V2Zr2Se7Te (Pm)

V2Zr2Se7Te was built from Hf2Zr2Se7Te (Pm; itself made from HfSe2 by substitution) by replacing Hf by V.

The geometry is from r2SCAN+D3(BJ) (VASP, 500 eV cutoff) under symmetry constraints. Single-point runs followed with vdW-DF2 (VASP). Values from rev-vdW-DF2 (VASP) follow a separate relaxation.

Computing times, on virtual CPUs of a shared Intel Xeon server
Method | k-points | One run
r2SCAN+D3(BJ) (VASP) | 5×9×3 | not given
r2SCAN+D3(BJ) (GPAW) | 5×9×3 | 11 min on 8 CPUs
rev-vdW-DF2 (VASP) | 5×9×3 | not given
vdW-DF2 (VASP) | 5×9×3 | not given
HSE06+D3(BJ) (VASP) | 3×5×2 | not given
PBEsol+DMFT (w2dynamics) | 10×6×4 | not given
One run is the wall time to compute the 12-atom cell from scratch, at fixed geometry with those k-points, plus any analysis of its bands, orbitals and charges, which differs between methods. DMFT's k-points and times are for primitive cells, which can have fewer atoms, and one run covers its bands and all the iterations of its loop.

r2SCAN+D3(BJ) tends to overstate a metal's moments. vdW-DF2 is the second nonlocal van der Waals functional, made for molecules. The density of states is a broadened average over interpolated bands, and can be 20% or more from the value at the Fermi level itself. The spins were started parallel, and another order may lie lower.

The crystal is monoclinic (Pm). Its primitive cell in extended XYZ format, in Å:
12
Lattice="6.3147 -0.006 0 0 0 -3.625 -0.0303 12.3 0" pbc="T T T"
Se 0.957 1.466 -1.812
Se 5.339 10.755 -1.812
Se 0.914 7.748 -1.812
Se 2.054 4.626 0
Se 4.265 1.535 0
Se 1.993 10.667 0
Se 4.292 7.782 0
Zr 3.127 12.236 -1.812
Zr 3.082 6.27 -1.812
Te 5.345 4.447 -1.812
V 6.279 12.275 0
V 0.03 6.258 0

Property | r2SCAN+D3(BJ) | rev-vdW-DF2 | vdW-DF2
Formation energy (eV/atom) | −1.104 | −0.933 | n/a
Spin moment per atom (μB) | 0.20 | 0.19 | 0.19
Volume per atom (Å³) | 23.46 | 22.97 | n/a
Density of states within 0.4 eV of E_F (states/eV per atom) | 0.42 | 0.56 | 0.54

It has no band gap in r2SCAN+D3(BJ), and the states at the Fermi level are mainly V d and Se p. Dynamical mean-field theory (PBEsol+DMFT in w2dynamics; U = 4.9 eV and J = 0.64 eV on V d; a static U of 3 eV on Se p and 2 eV on Te p) describes the paramagnet at 600 K. Such results depend on U and J, and some true Mott insulators stay metals. The paramagnet is a metal whose quasiparticles are damped, so its mass enhancement is rough. It has a mass enhancement of 2.0 and unscreened d moments of up to 1.3 μB.